Relaxed structures: GaBr2I

In GaBr2I, every Ga atom was replaced by Al, Sc or In. Each began in the structure of GaBr2I, and the atoms and the lattice relaxed within its symmetry.

AlBr2I (P63/mmc), unstable to distortion according to a learned potential, relaxed in r2SCAN (our DFT code):
{"group": "P6_3/mmc", "cell": {"a": 3.723, "c": 21.452}, "sites": [["Al", "2a", 0, 0, 0], ["Br", "4f", "1/3", "2/3", 0.0711], ["I", "2c", "1/3", "2/3", 0.25]]}

AlBr2I (P63/mmc), unstable to distortion according to a learned potential, relaxed in PBEsol (VASP):
{"group": "P6_3/mmc", "cell": {"a": 3.656, "c": 21.139}, "sites": [["Al", "2a", 0, 0, 0], ["Br", "4f", "1/3", "2/3", 0.0733], ["I", "2c", "1/3", "2/3", 0.25]]}

InBr2I (P63/mmc), held on the lattice of GaBr2I, relaxed in r2SCAN (our DFT code):
{"group": "P6_3/mmc", "cell": {"a": 4.681, "c": 17.243}, "sites": [["Br", "4f", "1/3", "2/3", 0.0939], ["I", "2c", "1/3", "2/3", 0.25], ["In", "2a", 0, 0, 0]]}

InBr2I (P63/mmc), held on the lattice of GaBr2I, relaxed in PBEsol (VASP):
{"group": "P6_3/mmc", "cell": {"a": 4.552, "c": 17.146}, "sites": [["Br", "4f", "1/3", "2/3", 0.0943], ["I", "2c", "1/3", "2/3", 0.25], ["In", "2a", 0, 0, 0]]}
